Relaxed structures: CaCO3

Hydrostatic pressure was applied to CaCO3. The atoms and the lattice relaxed at each pressure.

CaCO3 (Pmmn), unstable to distortion according to a learned potential, relaxed in r2SCAN (VASP):
{"group": "Pmmn", "origin": 2, "cell": {"a": 4.947, "b": 4.952, "c": 4.307}, "sites": [["C", "2b", 0.25, 0.75, 0.5097], ["Ca", "2a", 0.25, 0.25, 0.1088], ["O", "2b", 0.25, 0.75, 0.8121], ["O", "4f", 0.0224, 0.75, 0.3671]]}

CaCO3 (Pmmn), unstable to distortion according to a learned potential, relaxed in rSCAN (VASP):
{"group": "Pmmn", "origin": 2, "cell": {"a": 4.925, "b": 4.933, "c": 4.293}, "sites": [["C", "2b", 0.25, 0.75, 0.5098], ["Ca", "2a", 0.25, 0.25, 0.8919], ["O", "2b", 0.25, 0.75, 0.8125], ["O", "4e", 0.25, 0.5223, 0.3671]]}

CaCO3 (Pmmn), at 2 GPa, relaxed in r2SCAN (VASP):
{"group": "Pmmn", "origin": 2, "cell": {"a": 4.857, "b": 4.935, "c": 4.287}, "sites": [["C", "2b", 0.25, 0.75, 0.5094], ["Ca", "2a", 0.25, 0.25, 0.8908], ["O", "2b", 0.25, 0.75, 0.8128], ["O", "4e", 0.25, 0.5223, 0.3657]]}

CaCO3 (Pmmn), at 2 GPa, relaxed in PBEsol (GPAW):
{"group": "Pmmn", "origin": 2, "cell": {"a": 4.837, "b": 4.902, "c": 4.267}, "sites": [["C", "2b", 0.25, 0.75, 0.5105], ["Ca", "2a", 0.25, 0.25, 0.8905], ["O", "2b", 0.25, 0.75, 0.8155], ["O", "4e", 0.25, 0.5205, 0.3666]]}

CaCO3 (Pmmn), at 2 GPa, relaxed in rSCAN (VASP):
{"group": "Pmmn", "origin": 2, "cell": {"a": 4.832, "b": 4.92, "c": 4.274}, "sites": [["C", "2b", 0.25, 0.75, 0.5093], ["Ca", "2a", 0.25, 0.25, 0.8905], ["O", "2b", 0.25, 0.75, 0.8129], ["O", "4e", 0.25, 0.5222, 0.3654]]}

CaCO3 (Pmmn), at 4 GPa, relaxed in r2SCAN (VASP):
{"group": "Pmmn", "origin": 2, "cell": {"a": 4.781, "b": 4.921, "c": 4.269}, "sites": [["C", "2b", 0.25, 0.75, 0.509], ["Ca", "2a", 0.25, 0.25, 0.8899], ["O", "2b", 0.25, 0.75, 0.8132], ["O", "4e", 0.25, 0.5222, 0.3643]]}

CaCO3 (Pmmn), at 4 GPa, relaxed in PBEsol (GPAW):
{"group": "Pmmn", "origin": 2, "cell": {"a": 4.755, "b": 4.89, "c": 4.249}, "sites": [["C", "2b", 0.25, 0.75, 0.5099], ["Ca", "2a", 0.25, 0.25, 0.8898], ["O", "2b", 0.25, 0.75, 0.8157], ["O", "4e", 0.25, 0.5204, 0.365]]}

CaCO3 (Pmmn), at 4 GPa, relaxed in rSCAN (VASP):
{"group": "Pmmn", "origin": 2, "cell": {"a": 4.759, "b": 4.906, "c": 4.257}, "sites": [["C", "2b", 0.25, 0.75, 0.5091], ["Ca", "2a", 0.25, 0.25, 0.8904], ["O", "2b", 0.25, 0.75, 0.8135], ["O", "4e", 0.25, 0.522, 0.3642]]}

CaCO3 (Pmmn), at 6 GPa, relaxed in r2SCAN (VASP):
{"group": "Pmmn", "origin": 2, "cell": {"a": 4.718, "b": 4.907, "c": 4.253}, "sites": [["C", "2b", 0.25, 0.75, 0.5088], ["Ca", "2a", 0.25, 0.25, 0.8893], ["O", "2b", 0.25, 0.75, 0.8137], ["O", "4e", 0.25, 0.5219, 0.3632]]}

CaCO3 (Pmmn), at 6 GPa, relaxed in PBEsol (GPAW):
{"group": "Pmmn", "origin": 2, "cell": {"a": 4.688, "b": 4.876, "c": 4.232}, "sites": [["C", "2b", 0.25, 0.75, 0.5095], ["Ca", "2a", 0.25, 0.25, 0.8891], ["O", "2b", 0.25, 0.75, 0.8161], ["O", "4e", 0.25, 0.5202, 0.3636]]}

CaCO3 (Pmmn), at 6 GPa, relaxed in rSCAN (VASP):
{"group": "Pmmn", "origin": 2, "cell": {"a": 4.701, "b": 4.892, "c": 4.24}, "sites": [["C", "2b", 0.25, 0.75, 0.5092], ["Ca", "2a", 0.25, 0.25, 0.8915], ["O", "2b", 0.25, 0.75, 0.8144], ["O", "4e", 0.25, 0.5217, 0.3636]]}

CaCO3 (Pmmn), at 8 GPa, relaxed in r2SCAN (VASP):
{"group": "Pmmn", "origin": 2, "cell": {"a": 4.663, "b": 4.893, "c": 4.237}, "sites": [["C", "2b", 0.25, 0.75, 0.5087], ["Ca", "2a", 0.25, 0.25, 0.8888], ["O", "2b", 0.25, 0.75, 0.8143], ["O", "4e", 0.25, 0.5216, 0.3622]]}

CaCO3 (Pmmn), at 8 GPa, relaxed in PBEsol (GPAW):
{"group": "Pmmn", "origin": 2, "cell": {"a": 4.632, "b": 4.862, "c": 4.217}, "sites": [["C", "2b", 0.25, 0.75, 0.5092], ["Ca", "2a", 0.25, 0.25, 0.8883], ["O", "2b", 0.25, 0.75, 0.8165], ["O", "4e", 0.25, 0.5199, 0.3624]]}

CaCO3 (Pmmn), at 8 GPa, relaxed in rSCAN (VASP):
{"group": "Pmmn", "origin": 2, "cell": {"a": 4.648, "b": 4.878, "c": 4.225}, "sites": [["C", "2b", 0.25, 0.75, 0.5089], ["Ca", "2a", 0.25, 0.25, 0.8896], ["O", "2b", 0.25, 0.75, 0.8148], ["O", "4e", 0.25, 0.5214, 0.3625]]}
